Relaxed structures: VMoN2

In VMoN2, one Mo atom in 8 (site 2 of 2) was replaced by Ti or W. All runs used one cell of 32 atoms, in which the atoms and the lattice relaxed.

VMoN2 (P-3m1), relaxed in PBE (Quantum ESPRESSO):
{"group": "P-3m1", "cell": {"a": 5.621, "c": 5.502}, "sites": [["Mo", "1b", 0, 0, 0.5], ["Mo", "3e", 0, 0.5, 0], ["N", "2d", "1/3", "2/3", 0.2647], ["N", "6i", 0.1671, 0.3341, 0.7449], ["V", "1a", 0, 0, 0], ["V", "3f", 0, 0.5, 0.5]]}

Ti substituting for Mo (site 2 of 2) in VMoN2 (P-3m1), 1 in 8, relaxed in PBE (Quantum ESPRESSO):
{"group": "P-3m1", "cell": {"a": 5.621, "c": 10.971}, "sites": [["Mo", "1a", 0, 0, 0], ["Mo", "6i", 0.0009, 0.5004, 0.2504], ["N", "2d", "1/3", "2/3", 0.3824], ["N", "2d", "1/3", "2/3", 0.8821], ["N", "6i", 0.1665, 0.3329, 0.6204], ["N", "6i", 0.1671, 0.3341, 0.1229], ["Ti", "1b", 0, 0, 0.5], ["V", "2c", 0, 0, 0.2519], ["V", "3e", 0, 0.5, 0], ["V", "3f", 0, 0.5, 0.5]]}

W substituting for Mo (site 2 of 2) in VMoN2 (P-3m1), 1 in 8, relaxed in PBE (Quantum ESPRESSO):
{"group": "P-3m1", "cell": {"a": 5.621, "c": 11.016}, "sites": [["Mo", "1a", 0, 0, 0], ["Mo", "6i", 0.0001, 0.5001, 0.2498], ["N", "2d", "1/3", "2/3", 0.3821], ["N", "2d", "1/3", "2/3", 0.8824], ["N", "6i", 0.1662, 0.3324, 0.6219], ["N", "6i", 0.1672, 0.3344, 0.1224], ["V", "2c", 0, 0, 0.2489], ["V", "3e", 0, 0.5, 0], ["V", "3f", 0, 0.5, 0.5], ["W", "1b", 0, 0, 0.5]]}
